Relaxed structures: Ru7Co

In Ru7Co, every Ru atom was replaced by Rh or Pt. Each began in the structure of Ru7Co, and the atoms and the lattice relaxed within its symmetry.

Ru7Co (Fm-3m), relaxed in PBEsol (our DFT code):
{"group": "Fm-3m", "cell": {"a": 7.466}, "sites": [["Co", "4a", 0, 0, 0], ["Ru", "4b", 0, 0, 0.5], ["Ru", "24d", 0, 0.25, 0.25]]}

Ru7Co (Fm-3m), relaxed in optB86b-vdW (VASP):
{"group": "Fm-3m", "cell": {"a": 7.498}, "sites": [["Co", "4a", 0, 0, 0], ["Ru", "4b", 0, 0, 0.5], ["Ru", "24d", 0, 0.25, 0.25]]}

Ru7Co (Fm-3m), relaxed in HISS (our DFT code):
{"group": "Fm-3m", "cell": {"a": 7.412}, "sites": [["Co", "4a", 0, 0, 0], ["Ru", "4b", 0, 0, 0.5], ["Ru", "24d", 0, 0.25, 0.25]]}

Rh7Co (Fm-3m), spin-polarized, not the ground state, relaxed in optB86b-vdW (VASP):
{"group": "Fm-3m", "cell": {"a": 7.553}, "sites": [["Co", "4a", 0, 0, 0], ["Rh", "4b", 0, 0, 0.5], ["Rh", "24d", 0, 0.25, 0.25]]}

Rh7Co (Fm-3m), spin-polarized, not the ground state, relaxed in HISS (our DFT code):
{"group": "Fm-3m", "cell": {"a": 7.537}, "sites": [["Co", "4a", 0, 0, 0], ["Rh", "4b", 0, 0, 0.5], ["Rh", "24d", 0, 0.25, 0.25]]}

Rh7Co (Fm-3m), spin-polarized, not the ground state, relaxed in HSE06 (our DFT code):
{"group": "Fm-3m", "cell": {"a": 7.551}, "sites": [["Co", "4a", 0, 0, 0], ["Rh", "4b", 0, 0, 0.5], ["Rh", "24d", 0, 0.25, 0.25]]}

Pt7Co (Fm-3m), spin-polarized, relaxed in PBEsol (our DFT code):
{"group": "Fm-3m", "cell": {"a": 7.76}, "sites": [["Co", "4a", 0, 0, 0], ["Pt", "4b", 0, 0, 0.5], ["Pt", "24d", 0, 0.25, 0.25]]}

Pt7Co (Fm-3m), spin-polarized, relaxed in optB86b-vdW (VASP):
{"group": "Fm-3m", "cell": {"a": 7.82}, "sites": [["Co", "4a", 0, 0, 0], ["Pt", "4b", 0, 0, 0.5], ["Pt", "24d", 0, 0.25, 0.25]]}

Pt7Co (Fm-3m), held on the lattice of Ru7Co, spin-polarized, relaxed in PBEsol (our DFT code):
{"group": "Fm-3m", "cell": {"a": 7.466}, "sites": [["Co", "4a", 0, 0, 0], ["Pt", "4b", 0, 0, 0.5], ["Pt", "24d", 0, 0.25, 0.25]]}

Pt7Co (Fm-3m), held on the lattice of Ru7Co, spin-polarized, relaxed in optB86b-vdW (VASP):
{"group": "Fm-3m", "cell": {"a": 7.498}, "sites": [["Co", "4a", 0, 0, 0], ["Pt", "4b", 0, 0, 0.5], ["Pt", "24d", 0, 0.25, 0.25]]}

Pt7Co (Fm-3m), held on the lattice of Ru7Co, spin-polarized, relaxed in r2SCAN (VASP):
{"group": "Fm-3m", "cell": {"a": 7.506}, "sites": [["Co", "4a", 0, 0, 0], ["Pt", "4b", 0, 0, 0.5], ["Pt", "24d", 0, 0.25, 0.25]]}

Pt7Co (Fm-3m), held on the lattice of Ru7Co, spin-polarized, relaxed in HISS (our DFT code) (doubtful):
{"group": "Fm-3m", "cell": {"a": 7.413}, "sites": [["Co", "4a", 0, 0, 0], ["Pt", "4b", 0, 0, 0.5], ["Pt", "24d", 0, 0.25, 0.25]]}

Pt7Co (Fm-3m), held on the lattice of Ru7Co, spin-polarized, relaxed in HSE06 (our DFT code) (doubtful):
{"group": "Fm-3m", "cell": {"a": 7.445}, "sites": [["Co", "4a", 0, 0, 0], ["Pt", "4b", 0, 0, 0.5], ["Pt", "24d", 0, 0.25, 0.25]]}
